Computed properties of ScMn3Pb2 (P-3m1)

This crystal was modelled from Sc2Sn (P63/mmc) by replacing Sn by Pb, then replacing 75% of the Sc by Mn in an ordered pattern.

How was it computed?
We optimised the atoms and lattice with plane-wave PBEsol in our DFT code, keeping the symmetry. For comparison we relaxed it with the machine-learned potential MACE-MPA-0.

Computing times, on virtual CPUs of a shared AMD EPYC server
Method | k-points | One run
PBEsol (our DFT code) | 8×8×6 | 49 s on 1 CPU
TM (VASP) | 8×8×6 | not given
MACE-MPA-0 | n/a | under 1 s on 1 CPU
PBEsol+DMFT (w2dynamics) | 12×12×6 | not given
One run is the wall time to compute the 6-atom cell from scratch, at fixed geometry with those k-points, plus any analysis of its bands, orbitals and charges, which differs between methods. DMFT's k-points and times are for primitive cells, which can have fewer atoms, and one run covers its bands and all the iterations of its loop.

An atom moved by 1.1 Å as the cell relaxed, so its bonds may not be those that it was built with. The cell's proportions changed by 41% as it relaxed. The formation energy's elemental references include antiferromagnetic fcc Mn. Bulk ScMn3Pb2 was computed with parallel spins. At its relaxed geometry under PBEsol, the lower of two antiparallel starts ends about 35 meV per magnetic atom lower, so the moment, gap and stability given are not the ground state's.

What does the calculation predict?
Property | PBEsol | MACE-MPA-0
Formation energy (eV/atom) | 0.231 | 0.178
Spin moment per atom (μB) | 1.03 | n/a
Volume per atom (Å³) | 17.95 | 19.62
Bulk modulus (GPa) | 90 | 65

It has no band gap in PBEsol, and the states at the Fermi level are mainly Mn d. r2SCAN in our DFT code has no result, as it relaxes the crystal to another structure. The hybrid HSE06 in our DFT code has no result, as it relaxes the crystal to another structure. Dynamical mean-field theory (PBEsol+DMFT in w2dynamics; U = 6 eV and J = 0.76 eV on Mn d) describes the paramagnet at 600 K. Such results depend on U and J. The paramagnet is a bad metal, in which d electrons of Mn scatter too strongly to form quasiparticles, so it has no mass enhancement. It has unscreened d moments of up to 3.1 μB.

What is known of its stability?
At 0 K, PBEsol finds no imaginary vibration at the zone centre, though MACE-MPA-0 finds it unstable, with imaginary vibration at the zone centre (down to 50i cm⁻¹). In PBEsol it is unstable against its elements.

Where are the atoms?
data_ScMn3Pb2
_symmetry_space_group_name_H-M 'P-3m1'
_symmetry_Int_Tables_number 164
_cell_length_a 4.168
_cell_length_b 4.168
_cell_length_c 7.155
_cell_angle_alpha 90
_cell_angle_beta 90
_cell_angle_gamma 120
loop_
_atom_site_label
_atom_site_fract_x
_atom_site_fract_y
_atom_site_fract_z
Sc1 0 0 0
Mn1 0 0 0.5
Mn2 0.3333 0.6667 0.4007
Pb1 0.6667 0.3333 0.2304